Relaxed structures: Sb2SnSe5

One point defect at a time was put into Sb2SnSe5: Se vacancy (site 2 of 5); Se-on-Sb antisite (site 1 of 2). The perfect cell has 32 atoms. Its lattice was held, and the atoms relaxed.

A neutral Se vacancy (site 2 of 5) in Sb2SnSe5 (P1), 32-atom cell, relaxed in r2SCAN+D3(BJ):
31
Lattice="-6.647 3.3931 -6.4613 3.0734 9.1923 6.0773 8.8279 -2.8586 -5.8869" pbc="T T T"
Se 0.287 2.367 -8.389
Se 4.252 -0.377 -8.165
Sb -3.534 3.492 -7.214
Sb 3.384 4.017 -7.125
Sn -6.315 3.433 -6.443
Se 5.422 5.434 -6.385
Se 7.576 -0.812 -6.199
Se -1.831 5.179 -6.181
Sn 6.94 3.391 -6.064
Sn -0.075 3.345 -6.049
Se 2.102 3.972 -4.869
Se -1.08 1.677 -4.407
Se 4.335 8.456 -4.425
Se 5.731 1.939 -4.332
Sb -0.613 7.105 -4.013
Sb 1.202 0.522 -3.912
Sb 6.46 7.092 -3.849
Sb 7.942 0.899 -3.445
Se -1.635 5.209 -2.499
Se 5.562 5.136 -2.343
Se 2.347 2.09 -2.156
Se 0.206 8.69 -2.11
Se 8.583 2.571 -1.524
Sb 1.599 6.695 -1.276
Sb 8.756 6.911 -1.092
Se 3.573 8.229 -0.62
Sn 5.167 6.3 -0.102
Se 0.338 6.667 1.011
Se 7.339 6.831 1.104
Se 3.892 4.982 1.683
Se 3.293 7.944 3.813

A neutral Se vacancy (site 2 of 5) in Sb2SnSe5 (P1), 32-atom cell, relaxed in rVV10:
31
Lattice="-6.7436 3.5107 -6.6304 2.8435 8.7092 6.0978 9.0029 -2.8906 -6.0537" pbc="T T T"
Se 0.205 2.224 -8.744
Se 4.409 -0.31 -8.301
Sb -3.607 3.62 -7.568
Sb 3.371 3.894 -7.56
Se 5.522 5.273 -6.871
Se -1.748 5.23 -6.588
Sn -6.4 3.484 -6.52
Se 7.829 -0.784 -6.389
Sn 6.946 3.142 -6.357
Sn -0.094 3.231 -6.35
Se 2.207 3.657 -5.178
Se -1.247 1.699 -4.58
Se 4.139 8.031 -4.557
Se 5.627 1.788 -4.542
Sb -0.733 6.964 -4.162
Sb 1.062 0.528 -3.957
Sb 6.331 6.644 -3.995
Sb 7.916 0.769 -3.611
Se -1.641 4.919 -2.638
Se 5.491 4.619 -2.413
Se 2.197 2.199 -2.156
Se 0.106 8.54 -2.174
Se 8.589 2.433 -1.569
Sb 1.461 6.438 -1.357
Sb 8.68 6.428 -1.164
Se 3.578 7.947 -0.856
Sn 5.055 5.906 -0.169
Se 0.19 6.453 1.005
Se 7.257 6.445 1.114
Se 3.741 4.66 1.724
Se 2.828 7.466 3.838

A neutral Se-on-Sb antisite (site 1 of 2) in Sb2SnSe5 (P1), 32-atom cell, relaxed in r2SCAN+D3(BJ):
32
Lattice="-6.647 3.3931 -6.4613 3.0734 9.1923 6.0773 8.8279 -2.8586 -5.8869" pbc="T T T"
Sn 2.197 0.545 -12.29
Se 0.69 2.235 -8.327
Se 2.272 5.538 -8.143
Se 3.992 -0.42 -7.992
Sb 3.729 3.483 -6.78
Se -1.314 5.449 -6.776
Se 5.562 5.311 -6.584
Sn 0.1 3.469 -6.099
Se 7.337 -0.795 -6.007
Se -4.366 3.66 -5.252
Se 5.278 1.832 -5.141
Se 2.186 4.047 -4.782
Se -1.127 1.916 -4.483
Se 4.123 8.206 -4.495
Sb -0.479 7.25 -4.082
Sb 6.372 7.086 -3.816
Sb 1.157 0.885 -3.746
Se 7.888 0.767 -3.165
Se -1.268 5.168 -2.685
Se 5.416 5.179 -2.24
Se 0.179 8.727 -2.02
Se 1.876 2.432 -1.752
Sb 1.625 6.742 -1.268
Sb 3.424 0.498 -1.111
Sb 8.522 6.924 -0.902
Sn -1.778 6.118 -0.358
Se 3.462 8.325 -0.326
Sn 5.014 6.343 0.003
Se 0.357 6.361 0.984
Se 7.141 6.906 1.292
Se 3.859 4.87 1.748
Se 3.333 8.104 3.819

A neutral Se-on-Sb antisite (site 1 of 2) in Sb2SnSe5 (P1), 32-atom cell, relaxed in rVV10:
32
Lattice="-6.7436 3.5107 -6.6304 2.8435 8.7092 6.0978 9.0029 -2.8906 -6.0537" pbc="T T T"
Sn 2.242 0.622 -12.585
Se 0.704 2.115 -8.635
Se 2.312 5.521 -8.387
Se 4.143 -0.291 -8.224
Se -1.296 5.438 -7.13
Sb 3.694 3.346 -7.031
Se 5.648 5.149 -6.975
Sn 0.017 3.349 -6.351
Se 7.507 -0.746 -6.165
Se -4.405 3.707 -5.402
Se 5.242 1.697 -5.215
Se 2.139 3.918 -4.956
Se -1.286 1.846 -4.652
Se 3.889 7.824 -4.696
Sb -0.679 7.011 -4.242
Sb 6.212 6.685 -4.065
Sb 1.074 0.875 -3.814
Se 7.957 0.633 -3.293
Se -1.358 4.881 -2.708
Se 5.271 4.708 -2.443
Se 0.078 8.58 -2.188
Se 1.839 2.479 -1.776
Sb 1.465 6.495 -1.391
Sb 3.382 0.439 -1.215
Sb 8.439 6.482 -1.141
Se 3.471 8.035 -0.543
Sn -1.92 5.925 -0.363
Sn 4.884 5.893 -0.135
Se 0.273 6.223 0.993
Se 7.095 6.424 1.145
Se 3.676 4.529 1.75
Se 3.021 7.557 3.834
